Relaxed structures: BaSe

In BaSe, every Ba atom was replaced by Ca or Sr. Each began in the structure of BaSe, and the atoms and the lattice relaxed within its symmetry.

BaSe (Fm-3m), relaxed in PBEsol (GPAW):
{"group": "Fm-3m", "cell": {"a": 6.567}, "sites": [["Ba", "4a", 0, 0, 0], ["Se", "4b", 0, 0, 0.5]]}

BaSe (Fm-3m), relaxed in LDA+SOC (VASP):
{"group": "Fm-3m", "cell": {"a": 6.487}, "sites": [["Ba", "4a", 0, 0, 0], ["Se", "4b", 0, 0, 0.5]]}

BaSe (Fm-3m), relaxed in optB88-vdW (SIESTA):
{"group": "Fm-3m", "cell": {"a": 6.641}, "sites": [["Ba", "4a", 0, 0, 0], ["Se", "4b", 0, 0, 0.5]]}

CaSe (Fm-3m), relaxed in LDA+SOC (VASP):
{"group": "Fm-3m", "cell": {"a": 5.803}, "sites": [["Ca", "4a", 0, 0, 0], ["Se", "4b", 0, 0, 0.5]]}

SrSe (Fm-3m), relaxed in PBEsol (GPAW):
{"group": "Fm-3m", "cell": {"a": 6.204}, "sites": [["Se", "4b", 0, 0, 0.5], ["Sr", "4a", 0, 0, 0]]}

SrSe (Fm-3m), relaxed in LDA+SOC (VASP):
{"group": "Fm-3m", "cell": {"a": 6.136}, "sites": [["Se", "4b", 0, 0, 0.5], ["Sr", "4a", 0, 0, 0]]}

SrSe (Fm-3m), held on the lattice of BaSe, relaxed in PBEsol (GPAW):
{"group": "Fm-3m", "cell": {"a": 6.567}, "sites": [["Se", "4b", 0, 0, 0.5], ["Sr", "4a", 0, 0, 0]]}

SrSe (Fm-3m), held on the lattice of BaSe, relaxed in LDA+SOC (VASP):
{"group": "Fm-3m", "cell": {"a": 6.488}, "sites": [["Se", "4b", 0, 0, 0.5], ["Sr", "4a", 0, 0, 0]]}

SrSe (Fm-3m), held on the lattice of BaSe, relaxed in optB88-vdW (SIESTA):
{"group": "Fm-3m", "cell": {"a": 6.641}, "sites": [["Se", "4b", 0, 0, 0.5], ["Sr", "4a", 0, 0, 0]]}
